Relaxed structures: KMnF3

In KMnF3, one Mn atom in 8 was replaced by Cr, Ga or Au. All runs used one cell of 40 atoms, in which the atoms and the lattice relaxed.

Cr substituting for Mn in KMnF3 (I4/mcm), 1 in 8, spin-polarized, relaxed in r2SCAN:
{"group": "I4/m", "cell": {"a": 8.246, "c": 16.999}, "sites": [["Cr", "2a", 0, 0, 0], ["F", "4e", 0, 0, 0.1324], ["F", "4e", 0, 0, 0.3769], ["F", "8g", 0, 0.5, 0.1239], ["F", "8h", 0.0282, 0.2418, 0], ["F", "8h", 0.0313, 0.2517, 0.5], ["F", "16i", 0.039, 0.7486, 0.253], ["K", "16i", 0.2458, 0.7514, 0.1254], ["Mn", "2b", 0, 0, 0.5], ["Mn", "4c", 0, 0.5, 0], ["Mn", "4d", 0, 0.5, 0.25], ["Mn", "4e", 0, 0, 0.2534]]}

Cr substituting for Mn in KMnF3 (I4/mcm), 1 in 8, spin-polarized, relaxed in PBEsol:
{"group": "I4/m", "cell": {"a": 8.215, "c": 16.962}, "sites": [["Cr", "2a", 0, 0, 0], ["F", "4e", 0, 0, 0.1329], ["F", "4e", 0, 0, 0.3771], ["F", "8g", 0, 0.5, 0.1237], ["F", "8h", 0.0291, 0.2402, 0], ["F", "8h", 0.0318, 0.2521, 0.5], ["F", "16i", 0.0392, 0.7483, 0.2533], ["K", "16i", 0.2454, 0.7513, 0.1255], ["Mn", "2b", 0, 0, 0.5], ["Mn", "4c", 0, 0.5, 0], ["Mn", "4d", 0, 0.5, 0.25], ["Mn", "4e", 0, 0, 0.2535]]}

Ga substituting for Mn in KMnF3 (I4/mcm), 1 in 8, spin-polarized, relaxed in r2SCAN:
{"group": "I4/m", "cell": {"a": 8.319, "c": 16.813}, "sites": [["F", "4e", 0, 0, 0.1269], ["F", "4e", 0, 0, 0.3754], ["F", "8g", 0, 0.5, 0.1249], ["F", "8h", 0.0328, 0.2502, 0.5], ["F", "8h", 0.0337, 0.2526, 0], ["F", "16i", 0.029, 0.75, 0.2507], ["Ga", "2a", 0, 0, 0], ["K", "16i", 0.2494, 0.2505, 0.3746], ["Mn", "2b", 0, 0, 0.5], ["Mn", "4c", 0, 0.5, 0], ["Mn", "4d", 0, 0.5, 0.25], ["Mn", "4e", 0, 0, 0.251]]}

Ga substituting for Mn in KMnF3 (I4/mcm), 1 in 8, spin-polarized, relaxed in PBEsol:
{"group": "I4/m", "cell": {"a": 8.302, "c": 16.779}, "sites": [["F", "4e", 0, 0, 0.1299], ["F", "4e", 0, 0, 0.3756], ["F", "8g", 0, 0.5, 0.125], ["F", "8h", 0.0346, 0.2501, 0.5], ["F", "8h", 0.0353, 0.2583, 0], ["F", "16i", 0.0291, 0.75, 0.2517], ["Ga", "2a", 0, 0, 0], ["K", "16i", 0.2485, 0.7495, 0.1256], ["Mn", "2b", 0, 0, 0.5], ["Mn", "4c", 0, 0.5, 0], ["Mn", "4d", 0, 0.5, 0.25], ["Mn", "4e", 0, 0, 0.252]]}

Au substituting for Mn in KMnF3 (I4/mcm), 1 in 8, spin-polarized, relaxed in r2SCAN:
{"group": "I4/m", "cell": {"a": 8.344, "c": 16.929}, "sites": [["Au", "2a", 0, 0, 0], ["F", "4e", 0, 0, 0.1391], ["F", "4e", 0, 0, 0.3769], ["F", "8g", 0, 0.5, 0.1247], ["F", "8h", 0.0479, 0.2509, 0.5], ["F", "8h", 0.0531, 0.2736, 0], ["F", "16i", 0.0241, 0.7497, 0.2547], ["K", "16i", 0.2436, 0.7525, 0.1265], ["Mn", "2b", 0, 0, 0.5], ["Mn", "4c", 0, 0.5, 0], ["Mn", "4d", 0, 0.5, 0.25], ["Mn", "4e", 0, 0, 0.2566]]}

Au substituting for Mn in KMnF3 (I4/mcm), 1 in 8, spin-polarized, relaxed in PBEsol:
{"group": "I4/m", "cell": {"a": 8.321, "c": 16.879}, "sites": [["Au", "2a", 0, 0, 0], ["F", "4e", 0, 0, 0.1411], ["F", "4e", 0, 0, 0.377], ["F", "8g", 0, 0.5, 0.1246], ["F", "8h", 0.0479, 0.2505, 0.5], ["F", "8h", 0.0528, 0.2752, 0], ["F", "16i", 0.0243, 0.7494, 0.2555], ["K", "16i", 0.2425, 0.7528, 0.1262], ["Mn", "2b", 0, 0, 0.5], ["Mn", "4c", 0, 0.5, 0], ["Mn", "4d", 0, 0.5, 0.25], ["Mn", "4e", 0, 0, 0.2575]]}
